Relaxed structures: SiC

A uniaxial stress strained SiC along [0001]. Positive strain is tensile. The atoms and the rest of the lattice relaxed, so that the only stress is the imposed one.

SiC (P3m1), -1.2% uniaxial strain along [0001], relaxed in PBEsol (GPAW):
{"group": "P3m1", "cell": {"a": 3.088, "c": 24.925}, "sites": [["C", "1a", 0, 0, 0.275], ["C", "1a", 0, 0, 0.475], ["C", "1a", 0, 0, 0.6751], ["C", "1a", 0, 0, 0.8752], ["C", "1b", "1/3", "2/3", 0.0753], ["C", "1b", "1/3", "2/3", 0.3753], ["C", "1b", "1/3", "2/3", 0.7754], ["C", "1c", "2/3", "1/3", 0.1751], ["C", "1c", "2/3", "1/3", 0.5753], ["C", "1c", "2/3", "1/3", 0.9751], ["Si", "1a", 0, 0, 0.1997], ["Si", "1a", 0, 0, 0.3998], ["Si", "1a", 0, 0, 0.5998], ["Si", "1a", 0, 0, 0.7999], ["Si", "1b", "1/3", "2/3", 0.2998], ["Si", "1b", "1/3", "2/3", 0.6999], ["Si", "1b", "1/3", "2/3", 0.9998], ["Si", "1c", "2/3", "1/3", 0.0998], ["Si", "1c", "2/3", "1/3", 0.4998], ["Si", "1c", "2/3", "1/3", 0.8998]]}

SiC (P3m1), -2.4% uniaxial strain along [0001], relaxed in PBEsol (GPAW):
{"group": "P3m1", "cell": {"a": 3.092, "c": 24.622}, "sites": [["C", "1a", 0, 0, 0.2752], ["C", "1a", 0, 0, 0.4752], ["C", "1a", 0, 0, 0.6753], ["C", "1a", 0, 0, 0.8754], ["C", "1b", "1/3", "2/3", 0.0755], ["C", "1b", "1/3", "2/3", 0.3755], ["C", "1b", "1/3", "2/3", 0.7756], ["C", "1c", "2/3", "1/3", 0.1753], ["C", "1c", "2/3", "1/3", 0.5755], ["C", "1c", "2/3", "1/3", 0.9752], ["Si", "1a", 0, 0, 0.1995], ["Si", "1a", 0, 0, 0.3996], ["Si", "1a", 0, 0, 0.5996], ["Si", "1a", 0, 0, 0.7997], ["Si", "1b", "1/3", "2/3", 0.2996], ["Si", "1b", "1/3", "2/3", 0.6997], ["Si", "1b", "1/3", "2/3", 0.9997], ["Si", "1c", "2/3", "1/3", 0.0996], ["Si", "1c", "2/3", "1/3", 0.4997], ["Si", "1c", "2/3", "1/3", 0.8996]]}

SiC (P3m1), -3.6% uniaxial strain along [0001], relaxed in PBEsol (GPAW):
{"group": "P3m1", "cell": {"a": 3.097, "c": 24.319}, "sites": [["C", "1a", 0, 0, 0.2754], ["C", "1a", 0, 0, 0.4754], ["C", "1a", 0, 0, 0.6755], ["C", "1a", 0, 0, 0.8756], ["C", "1b", "1/3", "2/3", 0.0758], ["C", "1b", "1/3", "2/3", 0.3757], ["C", "1b", "1/3", "2/3", 0.7758], ["C", "1c", "2/3", "1/3", 0.1755], ["C", "1c", "2/3", "1/3", 0.5758], ["C", "1c", "2/3", "1/3", 0.9754], ["Si", "1a", 0, 0, 0.1993], ["Si", "1a", 0, 0, 0.3993], ["Si", "1a", 0, 0, 0.5994], ["Si", "1a", 0, 0, 0.7995], ["Si", "1b", "1/3", "2/3", 0.2994], ["Si", "1b", "1/3", "2/3", 0.6996], ["Si", "1b", "1/3", "2/3", 0.9995], ["Si", "1c", "2/3", "1/3", 0.0994], ["Si", "1c", "2/3", "1/3", 0.4995], ["Si", "1c", "2/3", "1/3", 0.8994]]}

SiC (P3m1), -3.6% uniaxial strain along [0001], other dimensions held, relaxed in PBEsol (GPAW):
{"group": "P3m1", "cell": {"a": 3.084, "c": 24.319}, "sites": [["C", "1a", 0, 0, 0.2753], ["C", "1a", 0, 0, 0.4754], ["C", "1a", 0, 0, 0.6754], ["C", "1a", 0, 0, 0.8755], ["C", "1b", "1/3", "2/3", 0.0757], ["C", "1b", "1/3", "2/3", 0.3757], ["C", "1b", "1/3", "2/3", 0.7758], ["C", "1c", "2/3", "1/3", 0.1755], ["C", "1c", "2/3", "1/3", 0.5757], ["C", "1c", "2/3", "1/3", 0.9754], ["Si", "1a", 0, 0, 0.1993], ["Si", "1a", 0, 0, 0.3994], ["Si", "1a", 0, 0, 0.5994], ["Si", "1a", 0, 0, 0.7995], ["Si", "1b", "1/3", "2/3", 0.2995], ["Si", "1b", "1/3", "2/3", 0.6996], ["Si", "1b", "1/3", "2/3", 0.9995], ["Si", "1c", "2/3", "1/3", 0.0995], ["Si", "1c", "2/3", "1/3", 0.4995], ["Si", "1c", "2/3", "1/3", 0.8994]]}
